Relaxed structures: Zr3NiO

A uniaxial stress strained Zr3NiO along [100]. Positive strain is tensile. The atoms and the rest of the lattice relaxed, so that the only stress is the imposed one.

Zr3NiO (Cmcm), -1% uniaxial strain along [100], relaxed in r2SCAN (VASP):
{"group": "Cmcm", "cell": {"a": 3.302, "b": 10.984, "c": 8.809}, "sites": [["Ni", "4c", 0, 0.245, 0.25], ["O", "4a", 0, 0, 0], ["Zr", "4c", 0, 0.0656, 0.75], ["Zr", "8f", 0, 0.3648, 0.5597]]}

Zr3NiO (Cmcm), -1% uniaxial strain along [100], relaxed in PBEsol (VASP):
{"group": "Cmcm", "cell": {"a": 3.281, "b": 10.853, "c": 8.742}, "sites": [["Ni", "4c", 0, 0.2451, 0.25], ["O", "4a", 0, 0, 0], ["Zr", "4c", 0, 0.0648, 0.75], ["Zr", "8f", 0, 0.3651, 0.5589]]}

Zr3NiO (Cmcm), -0.5% uniaxial strain along [100], relaxed in r2SCAN (VASP):
{"group": "Cmcm", "cell": {"a": 3.318, "b": 10.966, "c": 8.798}, "sites": [["Ni", "4c", 0, 0.2449, 0.25], ["O", "4a", 0, 0, 0], ["Zr", "4c", 0, 0.0657, 0.75], ["Zr", "8f", 0, 0.3649, 0.5598]]}

Zr3NiO (Cmcm), -0.5% uniaxial strain along [100], relaxed in PBEsol (VASP):
{"group": "Cmcm", "cell": {"a": 3.297, "b": 10.833, "c": 8.733}, "sites": [["Ni", "4c", 0, 0.245, 0.25], ["O", "4a", 0, 0, 0], ["Zr", "4c", 0, 0.0649, 0.75], ["Zr", "8f", 0, 0.3652, 0.5589]]}

Zr3NiO (Cmcm), +0.5% uniaxial strain along [100], relaxed in r2SCAN (VASP):
{"group": "Cmcm", "cell": {"a": 3.352, "b": 10.928, "c": 8.778}, "sites": [["Ni", "4c", 0, 0.2447, 0.25], ["O", "4a", 0, 0, 0], ["Zr", "4c", 0, 0.066, 0.75], ["Zr", "8f", 0, 0.365, 0.5598]]}

Zr3NiO (Cmcm), +0.5% uniaxial strain along [100], relaxed in PBEsol (VASP):
{"group": "Cmcm", "cell": {"a": 3.33, "b": 10.794, "c": 8.713}, "sites": [["Ni", "4c", 0, 0.2448, 0.25], ["O", "4a", 0, 0, 0], ["Zr", "4c", 0, 0.0652, 0.75], ["Zr", "8f", 0, 0.3653, 0.5589]]}

Zr3NiO (Cmcm), +1% uniaxial strain along [100], relaxed in r2SCAN (VASP):
{"group": "Cmcm", "cell": {"a": 3.369, "b": 10.91, "c": 8.768}, "sites": [["Ni", "4c", 0, 0.2446, 0.25], ["O", "4a", 0, 0, 0], ["Zr", "4c", 0, 0.0661, 0.75], ["Zr", "8f", 0, 0.365, 0.5598]]}

Zr3NiO (Cmcm), +1% uniaxial strain along [100], relaxed in PBEsol (VASP):
{"group": "Cmcm", "cell": {"a": 3.347, "b": 10.775, "c": 8.703}, "sites": [["Ni", "4c", 0, 0.2447, 0.25], ["O", "4a", 0, 0, 0], ["Zr", "4c", 0, 0.0653, 0.75], ["Zr", "8f", 0, 0.3653, 0.5589]]}

Zr3NiO (Cmcm), +1% uniaxial strain along [100], other dimensions held, relaxed in r2SCAN (VASP):
{"group": "Cmcm", "cell": {"a": 3.369, "b": 10.946, "c": 8.788}, "sites": [["Ni", "4c", 0, 0.2446, 0.25], ["O", "4a", 0, 0, 0], ["Zr", "4c", 0, 0.0661, 0.75], ["Zr", "8f", 0, 0.3651, 0.5599]]}

Zr3NiO (Cmcm), +1% uniaxial strain along [100], other dimensions held, relaxed in PBEsol (VASP):
{"group": "Cmcm", "cell": {"a": 3.347, "b": 10.814, "c": 8.722}, "sites": [["Ni", "4c", 0, 0.2446, 0.25], ["O", "4a", 0, 0, 0], ["Zr", "4c", 0, 0.0654, 0.75], ["Zr", "8f", 0, 0.3655, 0.559]]}
